Tetragonal LuFeC2 from first principles

LuFeC2 was derived from ScNiC2 (P4/nmm) by replacing Sc by Lu, then replacing Ni by Fe.

The geometry is from r2SCAN (our DFT code, 500 eV cutoff) under symmetry constraints. Single-point runs followed with PBEsol+SOC (VASP). Values from PBEsol (our DFT code) and the machine-learned potential PET-OMat-S follow a separate relaxation.

Computing times, on virtual CPUs of a shared AMD EPYC server
Method | k-points | One run
r2SCAN (our DFT code) | 12×12×6 | 2.3 min on 1 CPU
PBEsol (our DFT code) | 12×12×6 | 93 s on 1 CPU
PBEsol+SOC (VASP) | 12×12×6 | not given
mBEEF (VASP) | 12×12×6 | not given
r2SCAN+rVV10 (our DFT code) | 12×12×6 | 1.8 min on 1 CPU
PET-OMat-S | n/a | under 1 s on 1 CPU
PBEsol+DMFT (w2dynamics) | 14×14×6 | not given
One run is the wall time to compute the 8-atom cell from scratch, at fixed geometry with those k-points, plus any analysis of its bands, orbitals and charges, which differs between methods. DMFT's k-points and times are for primitive cells, which can have fewer atoms, and one run covers its bands and all the iterations of its loop.

r2SCAN tends to overstate a metal's moments. The formation energy's elemental references include diamond-cubic C. The density of states is a broadened average over interpolated bands, and can be 20% or more from the value at the Fermi level itself. Bulk LuFeC2 was computed with parallel spins. At its relaxed geometry under PBEsol, one antiparallel start ends within 15 meV per magnetic atom, so the true order is left open. That test may not hold for r2SCAN, which finds much larger moments. A review of the runs doubts the spin moment per atom, density of states and formation energy from PBEsol+SOC (VASP), as the result may owe much to the strain of another method's geometry.

{"space_group": "P4/nmm (No. 129, origin choice 1)", "abc_angstrom": [3.411, 3.411, 7.616], "angles": [90, 90, 90], "sites": [["C", "2c", 0, 0.5, 0.3537], ["C", "2c", 0, 0.5, 0.1703], ["Lu", "2c", 0.5, 0, 0.3418], ["Fe", "2a", 0, 0, 0]]}

Property | r2SCAN | PBEsol | PBEsol+SOC | PET-OMat-S
Formation energy (eV/atom) | −0.309 | −0.323 | n/a | −0.327
Spin moment per atom (μB) | 0.49 | 0.18 | 0.36 | n/a
Volume per atom (Å³) | 11.07 | 10.54 | n/a | 10.88
Bulk modulus (GPa) | 150 | 207 | n/a | 191
Density of states at E_F (states/eV per atom) | 0.42 | 0.48 | 0.56 | n/a
Shear modulus (GPa) | 99 | 102 | n/a | 97

It has no band gap in r2SCAN. Dynamical mean-field theory (PBEsol+DMFT in w2dynamics; U = 6.6 eV and J = 0.82 eV on Fe d; no 4f states) describes the paramagnet at 600 K. Such results depend on U and J. The paramagnet is a metal whose quasiparticles are damped, so its mass enhancement is rough. It has a mass enhancement of 2.3 and unscreened d moments of up to 1.0 μB.

At 0 K, PBEsol finds no imaginary vibration at the zone centre.